Relaxed structures: Sc4Pt2PdAg

One point defect at a time was put into Sc4Pt2PdAg: Pt-on-Sc antisite (14-fold site); Pt-on-Pd antisite; Sc-on-Pt antisite. The perfect cell has 32 atoms. Its lattice was held, and the atoms relaxed.

Sc4Pt2PdAg (R-3m), relaxed in r2SCAN:
{"group": "R-3m", "cell": {"a": 4.683, "c": 22.95}, "sites": [["Ag", "3b", 0, 0, 0.5], ["Pd", "3a", 0, 0, 0], ["Pt", "6c", 0, 0, 0.2495], ["Sc", "6c", 0, 0, 0.1227], ["Sc", "6c", 0, 0, 0.373]]}

Sc4Pt2PdAg (R-3m), relaxed in PBEsol:
{"group": "R-3m", "cell": {"a": 4.646, "c": 22.762}, "sites": [["Ag", "3b", 0, 0, 0.5], ["Pd", "3a", 0, 0, 0], ["Pt", "6c", 0, 0, 0.2496], ["Sc", "6c", 0, 0, 0.1228], ["Sc", "6c", 0, 0, 0.373]]}

Sc4Pt2PdAg (R-3m), relaxed in r2SCAN+rVV10:
{"group": "R-3m", "cell": {"a": 4.665, "c": 22.86}, "sites": [["Ag", "3b", 0, 0, 0.5], ["Pd", "3a", 0, 0, 0], ["Pt", "6c", 0, 0, 0.2495], ["Sc", "6c", 0, 0, 0.1228], ["Sc", "6c", 0, 0, 0.373]]}

A neutral Pt-on-Sc antisite (14-fold site) in Sc4Pt2PdAg (R-3m), 32-atom cell, relaxed in r2SCAN (doubtful: the result may have an error that comes from the set-up or the analysis):
{"group": "R3m", "cell": {"a": 9.366, "c": 22.95}, "sites": [["Ag", "3a", 0, 0, 0.0017], ["Ag", "9b", 0.173, 0.3461, 0.3312], ["Pd", "3a", 0, 0, 0.5033], ["Pd", "9b", 0.0205, 0.5103, 0.5022], ["Pt", "3a", 0, 0, 0.1284], ["Pt", "3a", 0, 0, 0.2586], ["Pt", "3a", 0, 0, 0.7489], ["Pt", "9b", 0.0027, 0.5014, 0.2507], ["Pt", "9b", 0.175, 0.35, 0.0784], ["Sc", "3a", 0, 0, 0.3765], ["Sc", "3a", 0, 0, 0.6203], ["Sc", "3a", 0, 0, 0.8759], ["Sc", "9b", 0.0031, 0.5016, 0.1272], ["Sc", "9b", 0.0308, 0.5154, 0.8658], ["Sc", "9b", 0.1668, 0.3336, 0.9569], ["Sc", "9b", 0.1738, 0.3476, 0.7164]]}

A neutral Pt-on-Sc antisite (14-fold site) in Sc4Pt2PdAg (R-3m), 32-atom cell, relaxed in PBEsol (doubtful: the result may have an error that comes from the set-up or the analysis):
{"group": "R3m", "cell": {"a": 9.292, "c": 22.762}, "sites": [["Ag", "3a", 0, 0, 0.9986], ["Ag", "9b", 0.0116, 0.5058, 0.0019], ["Pd", "3a", 0, 0, 0.4968], ["Pd", "9b", 0.1759, 0.3518, 0.8312], ["Pt", "3a", 0, 0, 0.2507], ["Pt", "3a", 0, 0, 0.7423], ["Pt", "3a", 0, 0, 0.8717], ["Pt", "9b", 0.0154, 0.5077, 0.2546], ["Pt", "9b", 0.1682, 0.3365, 0.0828], ["Sc", "3a", 0, 0, 0.1241], ["Sc", "3a", 0, 0, 0.379], ["Sc", "3a", 0, 0, 0.6236], ["Sc", "9b", 0.0005, 0.5002, 0.3764], ["Sc", "9b", 0.0141, 0.5071, 0.6173], ["Sc", "9b", 0.1681, 0.3362, 0.2064], ["Sc", "9b", 0.1807, 0.3614, 0.467]]}

A neutral Pt-on-Sc antisite (14-fold site) in Sc4Pt2PdAg (R-3m), 32-atom cell, relaxed in r2SCAN+rVV10 (doubtful: the result may have an error that comes from the set-up or the analysis):
{"group": "R3m", "cell": {"a": 9.331, "c": 22.86}, "sites": [["Ag", "3a", 0, 0, 0.0013], ["Ag", "9b", 0.1729, 0.3458, 0.3313], ["Pd", "3a", 0, 0, 0.5033], ["Pd", "9b", 0.0192, 0.5096, 0.5022], ["Pt", "3a", 0, 0, 0.1281], ["Pt", "3a", 0, 0, 0.2581], ["Pt", "3a", 0, 0, 0.749], ["Pt", "9b", 0.0029, 0.5014, 0.2507], ["Pt", "9b", 0.1748, 0.3495, 0.0787], ["Sc", "3a", 0, 0, 0.3764], ["Sc", "3a", 0, 0, 0.6206], ["Sc", "3a", 0, 0, 0.8758], ["Sc", "9b", 0.003, 0.5015, 0.127], ["Sc", "9b", 0.0293, 0.5146, 0.8661], ["Sc", "9b", 0.1669, 0.3337, 0.957], ["Sc", "9b", 0.174, 0.348, 0.7162]]}

A neutral Pt-on-Pd antisite in Sc4Pt2PdAg (R-3m), 32-atom cell, relaxed in r2SCAN:
{"group": "R-3m", "cell": {"a": 9.366, "c": 22.95}, "sites": [["Ag", "3b", 0, 0, 0.5], ["Ag", "9d", 0, 0.5, 0.5], ["Pd", "9e", 0, 0.5, 0], ["Pt", "3a", 0, 0, 0], ["Pt", "6c", 0, 0, 0.2499], ["Pt", "18h", 0.0035, 0.5018, 0.2485], ["Sc", "6c", 0, 0, 0.1222], ["Sc", "6c", 0, 0, 0.3728], ["Sc", "18h", 0.0008, 0.5004, 0.8773], ["Sc", "18h", 0.0015, 0.5007, 0.6273]]}

A neutral Pt-on-Pd antisite in Sc4Pt2PdAg (R-3m), 32-atom cell, relaxed in PBEsol:
{"group": "R-3m", "cell": {"a": 9.292, "c": 22.762}, "sites": [["Ag", "3b", 0, 0, 0.5], ["Ag", "9d", 0, 0.5, 0.5], ["Pd", "9e", 0, 0.5, 0], ["Pt", "3a", 0, 0, 0], ["Pt", "6c", 0, 0, 0.2499], ["Pt", "18h", 0.0032, 0.5016, 0.2487], ["Sc", "6c", 0, 0, 0.1223], ["Sc", "6c", 0, 0, 0.3729], ["Sc", "18h", 0.0007, 0.5004, 0.8772], ["Sc", "18h", 0.0013, 0.5006, 0.6272]]}

A neutral Pt-on-Pd antisite in Sc4Pt2PdAg (R-3m), 32-atom cell, relaxed in r2SCAN+rVV10:
{"group": "R-3m", "cell": {"a": 9.331, "c": 22.86}, "sites": [["Ag", "3b", 0, 0, 0.5], ["Ag", "9d", 0, 0.5, 0.5], ["Pd", "9e", 0, 0.5, 0], ["Pt", "3a", 0, 0, 0], ["Pt", "6c", 0, 0, 0.2499], ["Pt", "18h", 0.0029, 0.5015, 0.2487], ["Sc", "6c", 0, 0, 0.1224], ["Sc", "6c", 0, 0, 0.3729], ["Sc", "18h", 0.0008, 0.5004, 0.8772], ["Sc", "18h", 0.0013, 0.5006, 0.6272]]}

A neutral Sc-on-Pt antisite in Sc4Pt2PdAg (R-3m), 32-atom cell, relaxed in r2SCAN:
{"group": "R3m", "cell": {"a": 9.366, "c": 22.95}, "sites": [["Ag", "3a", 0, 0, 0.5019], ["Ag", "9b", 0.0196, 0.5098, 0.4954], ["Pd", "3a", 0, 0, 0.0029], ["Pd", "9b", 0.1766, 0.3532, 0.3381], ["Pt", "3a", 0, 0, 0.2499], ["Pt", "9b", 0.0001, 0.5, 0.2483], ["Pt", "9b", 0.0004, 0.5002, 0.7501], ["Sc", "3a", 0, 0, 0.1261], ["Sc", "3a", 0, 0, 0.3716], ["Sc", "3a", 0, 0, 0.6213], ["Sc", "3a", 0, 0, 0.749], ["Sc", "3a", 0, 0, 0.8839], ["Sc", "9b", 0.0066, 0.5033, 0.8778], ["Sc", "9b", 0.0173, 0.5086, 0.1245], ["Sc", "9b", 0.1698, 0.3396, 0.9594], ["Sc", "9b", 0.174, 0.348, 0.704]]}

A neutral Sc-on-Pt antisite in Sc4Pt2PdAg (R-3m), 32-atom cell, relaxed in PBEsol:
{"group": "R3m", "cell": {"a": 9.292, "c": 22.762}, "sites": [["Ag", "3a", 0, 0, 0.4974], ["Ag", "9b", 0.1757, 0.3515, 0.8375], ["Pd", "3a", 0, 0, 0.9967], ["Pd", "9b", 0.0129, 0.5065, 0.9968], ["Pt", "3a", 0, 0, 0.7494], ["Pt", "9b", 0.1673, 0.3347, 0.085], ["Pt", "9b", 0.1676, 0.3353, 0.5833], ["Sc", "3a", 0, 0, 0.1161], ["Sc", "3a", 0, 0, 0.2495], ["Sc", "3a", 0, 0, 0.3775], ["Sc", "3a", 0, 0, 0.6277], ["Sc", "3a", 0, 0, 0.8738], ["Sc", "9b", 0.0052, 0.5026, 0.3739], ["Sc", "9b", 0.0125, 0.5062, 0.6292], ["Sc", "9b", 0.1698, 0.3396, 0.4557], ["Sc", "9b", 0.1749, 0.3498, 0.2092]]}

A neutral Sc-on-Pt antisite in Sc4Pt2PdAg (R-3m), 32-atom cell, relaxed in r2SCAN+rVV10:
{"group": "R3m", "cell": {"a": 9.331, "c": 22.86}, "sites": [["Ag", "3a", 0, 0, 0.5017], ["Ag", "9b", 0.0191, 0.5095, 0.4955], ["Pd", "3a", 0, 0, 0.0024], ["Pd", "9b", 0.1757, 0.3515, 0.3377], ["Pt", "3a", 0, 0, 0.2502], ["Pt", "9b", 0.0002, 0.5001, 0.2486], ["Pt", "9b", 0.0006, 0.5003, 0.7503], ["Sc", "3a", 0, 0, 0.1262], ["Sc", "3a", 0, 0, 0.3719], ["Sc", "3a", 0, 0, 0.6213], ["Sc", "3a", 0, 0, 0.7488], ["Sc", "3a", 0, 0, 0.8835], ["Sc", "9b", 0.0065, 0.5033, 0.8777], ["Sc", "9b", 0.0166, 0.5083, 0.1246], ["Sc", "9b", 0.1696, 0.3393, 0.9594], ["Sc", "9b", 0.174, 0.3479, 0.7042]]}
